Relaxed structures: InSbSe3

In InSbSe3, every Se atom was replaced by S or Te. Each began in the structure of InSbSe3, and the atoms and the lattice relaxed within its symmetry.

InSbSe3 (P3m1), relaxed in r2SCAN+D3(BJ) (our DFT code):
{"group": "P3m1", "cell": {"a": 3.997, "c": 9.56}, "sites": [["In", "1a", 0, 0, 0.1957], ["Sb", "1b", "1/3", "2/3", 0.8097], ["Se", "1a", 0, 0, 0.65], ["Se", "1b", "1/3", "2/3", 0.3348], ["Se", "1c", "2/3", "1/3", 0.0097]]}

InSbSe3 (P3m1), relaxed in rVV10 (our DFT code):
{"group": "P3m1", "cell": {"a": 4.087, "c": 9.579}, "sites": [["In", "1a", 0, 0, 0.1996], ["Sb", "1b", "1/3", "2/3", 0.8058], ["Se", "1a", 0, 0, 0.6432], ["Se", "1b", "1/3", "2/3", 0.3421], ["Se", "1c", "2/3", "1/3", 0.0093]]}

InSbSe3 (P3m1), relaxed in LDA (SIESTA):
{"group": "P3m1", "cell": {"a": 3.991, "c": 9.277}, "sites": [["In", "1a", 0, 0, 0.2001], ["Sb", "1b", "1/3", "2/3", 0.8058], ["Se", "1a", 0, 0, 0.6377], ["Se", "1b", "1/3", "2/3", 0.3452], ["Se", "1c", "2/3", "1/3", 0.0112]]}

InSbS3 (P3m1), relaxed in rVV10 (our DFT code):
{"group": "P3m1", "cell": {"a": 3.927, "c": 9.131}, "sites": [["In", "1a", 0, 0, 0.201], ["S", "1a", 0, 0, 0.6479], ["S", "1b", "1/3", "2/3", 0.336], ["S", "1c", "2/3", "1/3", 0.0101], ["Sb", "1b", "1/3", "2/3", 0.805]]}

InSbS3 (P3m1), relaxed in LDA (SIESTA):
{"group": "P3m1", "cell": {"a": 3.842, "c": 8.796}, "sites": [["In", "1b", "1/3", "2/3", 0.7979], ["S", "1a", 0, 0, 0.9893], ["S", "1b", "1/3", "2/3", 0.3596], ["S", "1c", "2/3", "1/3", 0.6583], ["Sb", "1c", "2/3", "1/3", 0.195]]}

InSbTe3 (P3m1), relaxed in r2SCAN+D3(BJ) (our DFT code):
{"group": "P3m1", "cell": {"a": 4.264, "c": 10.246}, "sites": [["In", "1b", "1/3", "2/3", 0.8062], ["Sb", "1c", "2/3", "1/3", 0.1881], ["Te", "1a", 0, 0, 0.9935], ["Te", "1b", "1/3", "2/3", 0.3522], ["Te", "1c", "2/3", "1/3", 0.66]]}

InSbTe3 (P3m1), relaxed in rVV10 (our DFT code):
{"group": "P3m1", "cell": {"a": 4.359, "c": 10.229}, "sites": [["In", "1a", 0, 0, 0.1986], ["Sb", "1b", "1/3", "2/3", 0.8073], ["Te", "1a", 0, 0, 0.6393], ["Te", "1b", "1/3", "2/3", 0.3494], ["Te", "1c", "2/3", "1/3", 0.0054]]}

InSbTe3 (P3m1), relaxed in LDA (SIESTA):
{"group": "P3m1", "cell": {"a": 4.237, "c": 9.885}, "sites": [["In", "1b", "1/3", "2/3", 0.8017], ["Sb", "1c", "2/3", "1/3", 0.1922], ["Te", "1a", 0, 0, 0.9927], ["Te", "1b", "1/3", "2/3", 0.3663], ["Te", "1c", "2/3", "1/3", 0.647]]}

InSbS3 (P3m1), held on the lattice of InSbSe3, relaxed in r2SCAN+D3(BJ) (our DFT code):
{"group": "P3m1", "cell": {"a": 3.997, "c": 9.546}, "sites": [["In", "1b", "1/3", "2/3", 0.8136], ["S", "1a", 0, 0, 0.9922], ["S", "1b", "1/3", "2/3", 0.3203], ["S", "1c", "2/3", "1/3", 0.6949], ["Sb", "1c", "2/3", "1/3", 0.179]]}

InSbS3 (P3m1), held on the lattice of InSbSe3, relaxed in rVV10 (our DFT code):
{"group": "P3m1", "cell": {"a": 4.089, "c": 9.567}, "sites": [["In", "1a", 0, 0, 0.1906], ["S", "1a", 0, 0, 0.6735], ["S", "1b", "1/3", "2/3", 0.3116], ["S", "1c", "2/3", "1/3", 0.0076], ["Sb", "1b", "1/3", "2/3", 0.8166]]}

InSbS3 (P3m1), held on the lattice of InSbSe3, relaxed in LDA (SIESTA):
{"group": "P3m1", "cell": {"a": 3.992, "c": 9.261}, "sites": [["In", "1a", 0, 0, 0.1903], ["S", "1a", 0, 0, 0.6691], ["S", "1b", "1/3", "2/3", 0.314], ["S", "1c", "2/3", "1/3", 0.0081], ["Sb", "1b", "1/3", "2/3", 0.8185]]}
